Relaxed structures: Ta5Mo3

One point defect at a time was put into Ta5Mo3: Mo vacancy (site 1 of 2); Ta vacancy (site 3 of 3); Mo-on-Ta antisite (site 3 of 3). The perfect cell has 32 atoms. Its lattice was held, and the atoms relaxed.

A neutral Mo vacancy (site 1 of 2) in Ta5Mo3 (P4/mmm), 32-atom cell, relaxed in r2SCAN:
{"group": "I4/mmm", "cell": {"a": 6.465, "c": 25.995}, "sites": [["Mo", "2b", 0, 0, 0.5], ["Mo", "4c", 0, 0.5, 0], ["Mo", "16m", 0.2496, 0.2496, 0.3125], ["Ta", "4d", 0, 0.5, 0.25], ["Ta", "4e", 0, 0, 0.1291], ["Ta", "4e", 0, 0, 0.2501], ["Ta", "4e", 0, 0, 0.3716], ["Ta", "8g", 0, 0.5, 0.1277], ["Ta", "16m", 0.2494, 0.2494, 0.0594]]}

A neutral Mo vacancy (site 1 of 2) in Ta5Mo3 (P4/mmm), 32-atom cell, relaxed in PBEsol:
{"group": "I4/mmm", "cell": {"a": 6.421, "c": 25.814}, "sites": [["Mo", "2b", 0, 0, 0.5], ["Mo", "4c", 0, 0.5, 0], ["Mo", "16m", 0.2497, 0.2497, 0.3125], ["Ta", "4d", 0, 0.5, 0.25], ["Ta", "4e", 0, 0, 0.1287], ["Ta", "4e", 0, 0, 0.25], ["Ta", "4e", 0, 0, 0.3719], ["Ta", "8g", 0, 0.5, 0.1275], ["Ta", "16m", 0.2491, 0.2491, 0.0596]]}

A neutral Ta vacancy (site 3 of 3) in Ta5Mo3 (P4/mmm), 32-atom cell, relaxed in r2SCAN (doubtful: the result may have an error that comes from the set-up or the analysis):
{"group": "I4mm", "cell": {"a": 6.465, "c": 25.995}, "sites": [["Mo", "2a", 0, 0, 0.1879], ["Mo", "2a", 0, 0, 0.312], ["Mo", "2a", 0, 0, 0.6876], ["Mo", "2a", 0, 0, 0.8126], ["Mo", "4b", 0, 0.5, 0.1878], ["Mo", "4b", 0, 0.5, 0.3142], ["Mo", "8c", 0.2491, 0.2491, 0.4987], ["Ta", "2a", 0, 0, 0.0607], ["Ta", "2a", 0, 0, 0.5596], ["Ta", "2a", 0, 0, 0.939], ["Ta", "4b", 0, 0.5, 0.059], ["Ta", "4b", 0, 0.5, 0.4402], ["Ta", "8c", 0.2471, 0.2471, 0.3727], ["Ta", "8c", 0.2496, 0.2496, 0.7505], ["Ta", "8c", 0.2499, 0.2499, 0.6278]]}

A neutral Ta vacancy (site 3 of 3) in Ta5Mo3 (P4/mmm), 32-atom cell, relaxed in PBEsol (doubtful: the result may have an error that comes from the set-up or the analysis):
{"group": "I4mm", "cell": {"a": 6.421, "c": 25.814}, "sites": [["Mo", "2a", 0, 0, 0.1879], ["Mo", "2a", 0, 0, 0.312], ["Mo", "2a", 0, 0, 0.6875], ["Mo", "2a", 0, 0, 0.8125], ["Mo", "4b", 0, 0.5, 0.1877], ["Mo", "4b", 0, 0.5, 0.314], ["Mo", "8c", 0.2494, 0.2494, 0.4988], ["Ta", "2a", 0, 0, 0.0606], ["Ta", "2a", 0, 0, 0.5596], ["Ta", "2a", 0, 0, 0.9387], ["Ta", "4b", 0, 0.5, 0.0594], ["Ta", "4b", 0, 0.5, 0.44], ["Ta", "8c", 0.2471, 0.2471, 0.373], ["Ta", "8c", 0.2497, 0.2497, 0.7505], ["Ta", "8c", 0.2497, 0.2497, 0.6275]]}

A neutral Mo-on-Ta antisite (site 3 of 3) in Ta5Mo3 (P4/mmm), 32-atom cell, relaxed in r2SCAN (doubtful: the result may have an error that comes from the set-up or the analysis):
{"group": "I4mm", "cell": {"a": 6.465, "c": 25.995}, "sites": [["Mo", "2a", 0, 0, 0.1876], ["Mo", "2a", 0, 0, 0.312], ["Mo", "2a", 0, 0, 0.4387], ["Mo", "2a", 0, 0, 0.6881], ["Mo", "2a", 0, 0, 0.813], ["Mo", "4b", 0, 0.5, 0.1878], ["Mo", "4b", 0, 0.5, 0.3128], ["Mo", "8c", 0.248, 0.248, 0.4992], ["Ta", "2a", 0, 0, 0.0601], ["Ta", "2a", 0, 0, 0.5602], ["Ta", "2a", 0, 0, 0.94], ["Ta", "4b", 0, 0.5, 0.0598], ["Ta", "4b", 0, 0.5, 0.4398], ["Ta", "8c", 0.2481, 0.2481, 0.3723], ["Ta", "8c", 0.2497, 0.2497, 0.7502], ["Ta", "8c", 0.2497, 0.2497, 0.1283]]}

A neutral Mo-on-Ta antisite (site 3 of 3) in Ta5Mo3 (P4/mmm), 32-atom cell, relaxed in PBEsol (doubtful: the result may have an error that comes from the set-up or the analysis):
{"group": "I4mm", "cell": {"a": 6.421, "c": 25.814}, "sites": [["Mo", "2a", 0, 0, 0.1877], ["Mo", "2a", 0, 0, 0.3122], ["Mo", "2a", 0, 0, 0.4386], ["Mo", "2a", 0, 0, 0.688], ["Mo", "2a", 0, 0, 0.813], ["Mo", "4b", 0, 0.5, 0.1878], ["Mo", "4b", 0, 0.5, 0.3128], ["Mo", "8c", 0.2482, 0.2482, 0.4992], ["Ta", "2a", 0, 0, 0.0603], ["Ta", "2a", 0, 0, 0.5604], ["Ta", "2a", 0, 0, 0.9397], ["Ta", "4b", 0, 0.5, 0.0601], ["Ta", "4b", 0, 0.5, 0.4396], ["Ta", "8c", 0.2482, 0.2482, 0.3726], ["Ta", "8c", 0.2497, 0.2497, 0.7502], ["Ta", "8c", 0.2497, 0.2497, 0.128]]}
